Relaxed structures: MgIn2Se4

The amount of S in MgIn2Se4 was varied, by putting it in place of one Se atom in cells of 56, 35 and 14 atoms. In each cell the atoms and the lattice relaxed.

MgIn2Se4 (I-42m), relaxed in HSE06:
{"group": "I-42m", "cell": {"a": 5.821, "c": 11.941}, "sites": [["In", "4d", 0, 0.5, 0.25], ["Mg", "2a", 0, 0, 0], ["Se", "8i", 0.2351, 0.2351, 0.6168]]}

S substituting for Se in MgIn2Se4 (I-42m), 3.12% S, relaxed in HSE06:
56
Lattice="11.6272 -0.0083 -0.0068 -0.0083 11.6272 0.0068 -0.0068 0.0068 11.9294" pbc="T T T"
Mg 0 0 0
Mg -0.001 5.818 0.006
Mg 5.808 5.811 0.001
Mg 5.801 11.62 0.006
Se 1.538 1.524 1.415
Se 7.352 1.533 1.395
Se 4.267 4.269 1.398
Se 10.086 4.267 1.395
Se 1.54 7.357 1.401
Se 7.35 7.352 1.398
Se 4.262 10.079 1.401
Se 10.095 10.081 1.415
In 8.722 -0.005 2.987
In -0.003 2.905 2.994
In 5.802 2.892 2.987
In 2.907 5.814 2.99
In 8.727 5.817 2.987
In 0.026 8.74 3.006
In 5.805 8.712 2.99
In 2.878 11.592 3.006
S 1.442 10.177 4.474
Se 4.428 1.348 4.579
Se 10.271 1.348 4.581
Se 7.18 4.439 4.569
Se 1.36 4.451 4.58
Se 4.428 7.191 4.59
Se 10.271 7.191 4.579
Se 7.168 10.259 4.58
Mg 2.852 8.767 5.921
Mg 2.896 2.903 5.968
Mg 8.721 2.898 5.962
Mg 8.716 8.723 5.968
Se 1.35 7.204 7.346
Se 4.415 10.269 7.346
Se 1.35 1.366 7.356
Se 7.169 1.368 7.354
Se 4.438 4.45 7.351
Se 10.251 4.45 7.354
Se 7.168 7.181 7.351
Se 10.253 10.269 7.356
In 2.897 0.005 8.946
In 8.713 0.001 8.941
In 5.803 2.911 8.946
In 11.618 2.906 8.941
In 2.893 5.828 8.931
In 8.708 5.816 8.946
In 5.791 8.726 8.931
In 11.614 8.722 8.946
Se 4.262 1.545 10.538
Se 10.077 1.542 10.536
Se 1.532 4.288 10.531
Se 7.344 4.275 10.539
Se 4.26 7.359 10.531
Se 10.074 7.357 10.538
Se 1.528 10.091 10.548
Se 7.331 10.087 10.531

S substituting for Se in MgIn2Se4 (I-42m), 3.12% S, relaxed in PBEsol:
56
Lattice="11.52 -0.0071 -0.0056 -0.0071 11.52 0.0056 -0.0057 0.0057 11.661" pbc="T T T"
Mg 11.518 -0.005 -0.006
Mg -0.001 5.762 0.005
Mg 5.755 5.758 0.001
Mg 5.751 11.514 0.005
Se 1.573 1.56 1.329
Se 7.333 1.569 1.314
Se 4.179 4.182 1.315
Se 9.944 4.18 1.314
Se 1.575 7.336 1.316
Se 7.331 7.334 1.315
Se 4.177 9.938 1.316
Se 9.953 9.94 1.329
In 8.642 -0.004 2.921
In -0.003 2.878 2.927
In 5.749 2.866 2.921
In 2.88 5.761 2.924
In 8.647 5.764 2.921
In 5.752 8.633 2.924
In 0.025 8.66 2.936
In 2.853 11.488 2.936
S 1.38 10.133 4.421
Se 4.435 1.287 4.528
Se 10.23 1.283 4.531
Se 7.067 4.446 4.52
Se 1.299 4.459 4.529
Se 4.434 7.079 4.539
Se 10.226 7.078 4.528
Se 7.054 10.214 4.529
Mg 2.869 2.877 5.835
Mg 8.645 2.868 5.827
Mg 8.636 8.644 5.835
Mg 2.826 8.687 5.789
Se 1.29 1.302 7.138
Se 7.056 1.306 7.136
Se 4.448 4.457 7.134
Se 10.207 4.457 7.136
Se 1.29 7.088 7.13
Se 7.056 7.065 7.134
Se 4.425 10.223 7.13
Se 10.211 10.223 7.138
In 2.871 0.005 8.747
In 8.635 0 8.739
In 5.752 2.884 8.744
In 11.513 2.878 8.739
In 2.869 5.774 8.73
In 8.629 5.761 8.744
In 5.739 8.644 8.73
In 11.508 8.642 8.747
Se 9.936 1.577 10.35
Se 1.568 4.198 10.345
Se 4.174 7.339 10.347
Se 7.315 9.945 10.345
Se 4.177 1.58 10.354
Se 7.326 4.187 10.354
Se 9.933 7.336 10.354
Se 1.564 9.949 10.363

S substituting for Se in MgIn2Se4 (I-42m), 3.12% S, relaxed in r2SCAN:
56
Lattice="11.616 -0.0072 -0.0056 -0.0072 11.616 0.0056 -0.0056 0.0056 11.8799" pbc="T T T"
Mg 0 0 0
Mg 0 5.812 0.005
Mg 5.803 5.806 0.001
Mg 5.797 11.609 0.005
Se 1.545 1.53 1.394
Se 7.352 1.539 1.376
Se 4.256 4.259 1.379
Se 10.07 4.256 1.376
Se 1.546 7.358 1.382
Se 7.35 7.353 1.379
Se 4.251 10.063 1.382
Se 10.078 10.064 1.394
In 8.713 -0.005 2.975
In -0.002 2.903 2.98
In 5.797 2.89 2.974
In 2.904 5.809 2.979
In 8.719 5.812 2.974
In 0.026 8.733 2.994
In 5.799 8.705 2.979
In 2.876 11.583 2.994
S 1.429 10.18 4.472
Se 4.432 1.339 4.574
Se 10.272 1.337 4.575
Se 7.167 4.442 4.564
Se 1.352 4.454 4.575
Se 4.431 7.178 4.585
Se 10.27 7.177 4.574
Se 7.155 10.257 4.575
Mg 2.894 2.9 5.943
Mg 8.715 2.894 5.937
Mg 8.709 8.715 5.943
Mg 2.849 8.76 5.897
Se 1.343 1.354 7.311
Se 7.157 1.358 7.31
Se 4.443 4.452 7.307
Se 10.251 4.452 7.31
Se 1.343 7.188 7.301
Se 7.156 7.166 7.307
Se 4.421 10.266 7.301
Se 10.255 10.266 7.311
In 2.895 0.004 8.909
In 8.707 0 8.904
In -0.007 2.909 8.91
In 5.799 2.907 8.909
In 2.893 5.822 8.893
In 8.702 5.81 8.909
In 5.787 8.716 8.893
In 11.605 8.713 8.909
Se 10.061 1.547 10.506
Se 4.252 1.551 10.508
Se 1.54 4.275 10.5
Se 7.346 4.263 10.509
Se 4.25 7.359 10.501
Se 10.058 7.357 10.508
Se 1.536 10.073 10.517
Se 7.334 10.069 10.5

S substituting for Se in MgIn2Se4 (I-42m), 5% S, relaxed in HSE06:
35
Lattice="-8.711 2.9089 -5.9499 2.9 8.7048 -5.9553 8.722 -2.92 -5.9717" pbc="T T T"
In 2.945 5.815 -14.878
In -0.014 8.697 -14.903
S 4.359 7.247 -13.407
Se 1.566 4.274 -13.297
Se -1.553 7.33 -13.311
Mg 5.768 5.832 -11.966
Mg 0.002 5.806 -11.915
Se 1.548 1.514 -10.507
Se 10.098 4.248 -10.518
Se -1.535 4.261 -10.52
Se 4.26 4.269 -10.545
Se -4.263 7.349 -10.511
Se 1.542 7.351 -10.527
Se -1.547 10.066 -10.512
In 5.793 2.883 -8.958
In 2.893 -0.045 -8.921
In 0.001 2.889 -8.929
In -2.892 5.808 -8.925
In 2.902 5.801 -8.94
In 0.004 8.709 -8.926
Se 7.191 -1.366 -7.355
Se -1.362 1.337 -7.346
Se 4.431 1.345 -7.35
Se -4.436 4.438 -7.34
Se 1.36 4.441 -7.344
Se -1.37 7.185 -7.326
Se 4.443 7.161 -7.345
Mg -8.709 2.91 -5.95
Mg -2.898 2.889 -5.952
Mg 2.905 2.902 -5.954
Se 4.433 -1.37 -4.589
Se 1.359 1.364 -4.569
Se -1.368 4.447 -4.565
In 2.906 -0.004 -2.984
In 0.014 2.919 -2.974

S substituting for Se in MgIn2Se4 (I-42m), 5% S, relaxed in PBEsol:
35
Lattice="-8.631 2.8815 -5.8173 2.8738 8.6257 -5.8218 8.6402 -2.8908 -5.8355" pbc="T T T"
In -0.015 8.618 -14.568
In 2.915 5.764 -14.543
S 4.267 7.235 -13.055
Se -1.588 7.312 -12.959
Se 1.599 4.188 -12.945
Mg 5.713 5.783 -11.693
Mg 0.002 5.753 -11.646
Se 4.171 4.184 -10.359
Se 1.582 1.552 -10.324
Se -1.571 4.175 -10.335
Se 9.954 4.162 -10.333
Se -4.176 7.329 -10.327
Se 1.577 7.332 -10.342
Se -1.58 9.925 -10.33
In 5.739 2.859 -8.756
In 2.866 -0.041 -8.723
In 0 2.863 -8.728
In 2.873 5.749 -8.737
In -2.866 5.755 -8.723
In 0.005 8.63 -8.727
Se 7.074 -1.301 -7.137
Se -1.297 1.271 -7.13
Se 4.438 1.287 -7.133
Se -4.441 4.444 -7.12
Se 1.296 4.45 -7.126
Se 4.45 7.048 -7.127
Se -1.312 7.076 -7.109
Mg -2.867 2.859 -5.82
Mg 2.876 2.877 -5.82
Se 4.441 -1.307 -4.535
Se 1.298 1.302 -4.518
Se -1.306 4.454 -4.516
In 2.878 -0.002 -2.915
In 0.014 2.892 -2.908
Mg 0.001 0.002 -0.001

S substituting for Se in MgIn2Se4 (I-42m), 5% S, relaxed in r2SCAN:
35
Lattice="-8.7032 2.9059 -5.927 2.8973 8.6978 -5.9315 8.7121 -2.915 -5.9449" pbc="T T T"
In 2.939 5.814 -14.814
In -0.016 8.69 -14.843
S 4.341 7.257 -13.333
Se 1.57 4.264 -13.229
Se -1.56 7.332 -13.244
Mg 0.001 5.801 -11.866
Mg 5.761 5.831 -11.915
Se 1.553 1.522 -10.477
Se 10.079 4.238 -10.488
Se -1.542 4.251 -10.491
Se 4.248 4.26 -10.516
Se -4.253 7.351 -10.48
Se 1.549 7.352 -10.499
Se -1.554 10.05 -10.482
In 2.888 -0.042 -8.883
In 0 2.888 -8.892
In 5.786 2.883 -8.921
In -2.89 5.803 -8.888
In 2.898 5.797 -8.904
In 0.004 8.702 -8.891
Se 7.176 -1.356 -7.31
Se -1.352 1.327 -7.303
Se 4.434 1.339 -7.305
Se -4.439 4.44 -7.296
Se 1.35 4.446 -7.3
Se 4.446 7.149 -7.302
Se -1.363 7.174 -7.283
Mg -8.701 2.907 -5.927
Mg -2.895 2.884 -5.929
Mg 2.901 2.902 -5.929
Se 4.436 -1.36 -4.583
Se 1.351 1.354 -4.566
Se -1.359 4.449 -4.562
In 2.903 -0.003 -2.972
In 0.014 2.915 -2.963

S substituting for Se in MgIn2Se4 (I-42m), 12.5% S, relaxed in HSE06:
14
Lattice="-2.8908 2.8908 -5.9303 2.9176 -2.9176 -5.957 -5.7773 -5.7773 0" pbc="T T T"
Se -4.242 -4.269 -10.49
Se -1.508 -1.536 -10.49
In -2.88 -5.827 -8.916
In -5.773 -2.904 -8.892
In 0.049 -2.898 -8.916
In -2.873 -0.004 -8.892
S 1.465 -1.465 -7.443
Se -1.337 -4.44 -7.332
Se -4.423 -1.355 -7.303
Se -1.346 1.346 -7.282
Mg 2.876 -2.876 -6.002
Mg -2.877 -2.9 -5.932
Se -4.425 -4.44 -4.555
Se -1.338 -1.353 -4.555

S substituting for Se in MgIn2Se4 (I-42m), 12.5% S, relaxed in PBEsol:
14
Lattice="-2.865 2.865 -5.8001 2.8874 -2.8874 -5.8222 -5.7271 -5.7271 0" pbc="T T T"
Se -4.16 -4.179 -10.308
Se -1.548 -1.567 -10.308
In -2.859 -5.771 -8.718
In -5.725 -2.876 -8.692
In 0.044 -2.868 -8.718
In -2.851 -0.002 -8.692
S 1.399 -1.399 -7.226
Se -1.283 -4.444 -7.118
Se -4.435 -1.292 -7.087
Se -1.286 1.286 -7.068
Mg 2.849 -2.849 -5.865
Mg -2.855 -2.872 -5.798
Se -4.434 -4.449 -4.506
Se -1.278 -1.293 -4.506

S substituting for Se in MgIn2Se4 (I-42m), 12.5% S, relaxed in r2SCAN:
14
Lattice="-2.8894 2.8894 -5.9077 2.9113 -2.9113 -5.9294 -5.7734 -5.7734 0" pbc="T T T"
Se -4.234 -4.255 -10.461
Se -1.518 -1.539 -10.461
In -2.883 -5.818 -8.877
In -5.771 -2.899 -8.855
In 0.045 -2.89 -8.877
In -2.874 -0.002 -8.855
S 1.448 -1.448 -7.392
Se -1.333 -4.44 -7.288
Se -4.429 -1.344 -7.259
Se -1.339 1.339 -7.24
Mg 2.87 -2.87 -5.973
Mg -2.878 -2.896 -5.907
Se -4.429 -4.444 -4.55
Se -1.33 -1.344 -4.55
